Relaxed structures: TiRu

In TiRu, every Ti atom was replaced by Sc or Zr. Each began in the structure of TiRu, and the atoms and the lattice relaxed within its symmetry.

ScRu (Pm-3m), relaxed in AM05 (VASP):
{"group": "Pm-3m", "cell": {"a": 3.167}, "sites": [["Ru", "1b", 0.5, 0.5, 0.5], ["Sc", "1a", 0, 0, 0]]}

ZrRu (Pm-3m), relaxed in AM05 (VASP):
{"group": "Pm-3m", "cell": {"a": 3.229}, "sites": [["Ru", "1b", 0.5, 0.5, 0.5], ["Zr", "1a", 0, 0, 0]]}

ScRu (Pm-3m), held on the lattice of TiRu, relaxed in AM05 (VASP):
{"group": "Pm-3m", "cell": {"a": 3.041}, "sites": [["Ru", "1b", 0.5, 0.5, 0.5], ["Sc", "1a", 0, 0, 0]]}

ScRu (Pm-3m), held on the lattice of TiRu, relaxed in r2SCAN (our DFT code):
{"group": "Pm-3m", "cell": {"a": 3.067}, "sites": [["Ru", "1b", 0.5, 0.5, 0.5], ["Sc", "1a", 0, 0, 0]]}
